Relaxed structures: KNbO3

Biaxial strain was applied to KNbO3 in the (100) plane. Positive strain is tensile. The atoms and the rest of the lattice relaxed, so that the only stress is the imposed one.

KNbO3 (Amm2), -1% biaxial strain in the (100) plane, relaxed in PBEsol (VASP):
{"group": "Amm2", "cell": {"a": 3.982, "b": 5.625, "c": 5.641}, "sites": [["K", "2b", 0.5, 0, 0.5154], ["Nb", "2a", 0, 0, 0.0049], ["O", "2b", 0.5, 0, 0.0295], ["O", "4d", 0, 0.2499, 0.7791]]}

KNbO3 (Amm2), +1% biaxial strain in the (100) plane, relaxed in PBEsol (VASP):
{"group": "Amm2", "cell": {"a": 3.943, "b": 5.738, "c": 5.755}, "sites": [["K", "2b", 0.5, 0, 0.5111], ["Nb", "2a", 0, 0, 0.997], ["O", "2b", 0.5, 0, 0.0362], ["O", "4d", 0, 0.2457, 0.7818]]}

KNbO3 (Amm2), +2% biaxial strain in the (100) plane, relaxed in PBEsol (VASP):
{"group": "Amm2", "cell": {"a": 3.923, "b": 5.795, "c": 5.812}, "sites": [["K", "2b", 0.5, 0, 0.5089], ["Nb", "2a", 0, 0, 0.9936], ["O", "2b", 0.5, 0, 0.0396], ["O", "4d", 0, 0.2433, 0.7829]]}

KNbO3 (Amm2), +2% biaxial strain in the (100) plane, other dimensions held, relaxed in PBEsol (VASP):
{"group": "Amm2", "cell": {"a": 3.963, "b": 5.795, "c": 5.812}, "sites": [["K", "2b", 0.5, 0, 0.5093], ["Nb", "2a", 0, 0, 0.9944], ["O", "2b", 0.5, 0, 0.0369], ["O", "4d", 0, 0.2436, 0.7837]]}
